Relaxed structures: NbWAl6

One point defect at a time was put into NbWAl6: Al vacancy (site 2 of 3); Al vacancy (site 3 of 3); Al-on-Nb antisite. The perfect cell has 32 atoms. Its lattice was held, and the atoms relaxed.

NbWAl6 (Cmmm), relaxed in r2SCAN (VASP):
{"group": "Cmmm", "cell": {"a": 5.383, "b": 8.41, "c": 5.388}, "sites": [["Al", "2b", 0, 0.5, 0], ["Al", "2d", 0, 0, 0.5], ["Al", "8m", 0.25, 0.25, 0.2507], ["Nb", "2a", 0, 0, 0], ["W", "2c", 0, 0.5, 0.5]]}

A neutral Al vacancy (site 2 of 3) in NbWAl6 (Cmmm), 32-atom cell, relaxed in r2SCAN (VASP):
31
Lattice="-5.3833 0 -5.3878 5.3833 0 -5.3878 -5.3833 -8.4102 0" pbc="T T T"
Al -1.346 -2.103 -9.422
Al -5.337 -8.368 -8.121
Al -2.738 -4.247 -8.121
W -0.014 -4.203 -8.071
W -2.677 -0.002 -8.071
Al -4.037 -6.308 -6.922
Al -6.73 -6.301 -6.737
Al -1.345 -6.315 -6.737
Al -4.037 -2.099 -6.736
Al -1.346 -2.103 -6.735
Al 1.346 -2.106 -6.736
Nb -5.392 -8.408 -5.4
Al -2.7 -8.376 -5.376
Al -5.375 -4.239 -5.376
Nb -2.683 -4.207 -5.4
Al -8.116 -8.333 -5.339
Al 0.041 -4.282 -5.339
Al -6.868 -6.315 -4.024
Al -4.037 -6.308 -4.043
Al -1.207 -6.3 -4.024
Al -4.037 -2.091 -4.036
Al -1.346 -2.103 -4.033
Al 1.346 -2.114 -4.036
Al -5.367 -8.39 -2.705
Al -2.708 -4.225 -2.705
W -0.039 -4.15 -2.658
W -2.653 -0.055 -2.658
Al -1.346 -2.103 -1.349
Al -4.037 -6.308 -1.247
Nb -2.668 -4.172 -0.026
Nb -0.024 -0.033 -0.026

A neutral Al vacancy (site 2 of 3) in NbWAl6 (Cmmm), 32-atom cell, relaxed in PBEsol (VASP):
31
Lattice="-5.379 0 -5.3832 5.379 0 -5.3832 -5.379 -8.4123 0" pbc="T T T"
Al -1.345 -2.103 -9.414
Al -5.33 -8.37 -8.117
Al -2.739 -4.248 -8.117
W -0.016 -4.204 -8.062
W -2.674 -0.002 -8.062
Al -4.034 -6.309 -6.925
Al -6.725 -6.304 -6.73
Al -1.343 -6.315 -6.73
Al -4.034 -2.1 -6.73
Al -1.345 -2.103 -6.729
Al 1.344 -2.107 -6.73
Nb -5.389 -8.41 -5.397
Al -2.699 -8.374 -5.37
Al -5.37 -4.244 -5.37
Nb -2.679 -4.209 -5.397
Al -8.112 -8.337 -5.332
Al 0.044 -4.281 -5.332
Al -6.874 -6.317 -4.022
Al -4.034 -6.309 -4.04
Al -1.194 -6.302 -4.022
Al -4.034 -2.094 -4.033
Al -1.345 -2.103 -4.031
Al 1.345 -2.112 -4.033
Al -5.361 -8.387 -2.704
Al -2.708 -4.232 -2.704
W -0.041 -4.149 -2.655
W -2.649 -0.057 -2.655
Al -1.345 -2.103 -1.348
Al -4.034 -6.309 -1.231
Nb -2.664 -4.171 -0.028
Nb -0.025 -0.035 -0.028

A neutral Al vacancy (site 3 of 3) in NbWAl6 (Cmmm), 32-atom cell, relaxed in r2SCAN (VASP):
{"group": "Fmmm", "cell": {"a": 10.767, "b": 10.776, "c": 16.82}, "sites": [["Al", "4a", 0, 0, 0], ["Al", "8c", 0, 0.25, 0.25], ["Al", "8d", 0.25, 0, 0.25], ["Al", "8e", 0.25, 0.25, 0], ["Al", "32p", 0.1235, 0.1222, 0.379], ["Al", "32p", 0.1254, 0.1251, 0.1248], ["Nb", "8f", 0.25, 0.25, 0.25], ["Nb", "8h", 0, 0.2482, 0], ["W", "8g", 0.2448, 0, 0], ["W", "8i", 0, 0, 0.2514]]}

A neutral Al vacancy (site 3 of 3) in NbWAl6 (Cmmm), 32-atom cell, relaxed in PBEsol (VASP):
{"group": "Fmmm", "cell": {"a": 10.758, "b": 10.766, "c": 16.825}, "sites": [["Al", "4a", 0, 0, 0], ["Al", "8c", 0, 0.25, 0.25], ["Al", "8d", 0.25, 0, 0.25], ["Al", "8e", 0.25, 0.25, 0], ["Al", "32p", 0.1232, 0.1221, 0.3793], ["Al", "32p", 0.1254, 0.1253, 0.1248], ["Nb", "8f", 0.25, 0.25, 0.25], ["Nb", "8h", 0, 0.2484, 0], ["W", "8g", 0.2451, 0, 0], ["W", "8i", 0, 0, 0.2514]]}

A neutral Al-on-Nb antisite in NbWAl6 (Cmmm), 32-atom cell, relaxed in r2SCAN (VASP):
{"group": "Fmmm", "cell": {"a": 10.767, "b": 10.776, "c": 16.82}, "sites": [["Al", "4a", 0, 0, 0], ["Al", "8f", 0.25, 0.25, 0.25], ["Al", "8g", 0.2461, 0, 0], ["Al", "8h", 0, 0.2458, 0], ["Al", "8i", 0, 0, 0.2463], ["Al", "32p", 0.1248, 0.1252, 0.3752], ["Al", "32p", 0.1257, 0.1269, 0.1228], ["Nb", "4b", 0, 0, 0.5], ["Nb", "8d", 0.25, 0, 0.25], ["W", "8c", 0, 0.25, 0.25], ["W", "8e", 0.25, 0.25, 0]]}

A neutral Al-on-Nb antisite in NbWAl6 (Cmmm), 32-atom cell, relaxed in PBEsol (VASP):
{"group": "Fmmm", "cell": {"a": 10.758, "b": 10.766, "c": 16.825}, "sites": [["Al", "4a", 0, 0, 0], ["Al", "8f", 0.25, 0.25, 0.25], ["Al", "8g", 0.2469, 0, 0], ["Al", "8h", 0, 0.2466, 0], ["Al", "8i", 0, 0, 0.2463], ["Al", "32p", 0.1245, 0.1248, 0.375], ["Al", "32p", 0.1261, 0.1273, 0.1233], ["Nb", "4b", 0, 0, 0.5], ["Nb", "8d", 0.25, 0, 0.25], ["W", "8c", 0, 0.25, 0.25], ["W", "8e", 0.25, 0.25, 0]]}
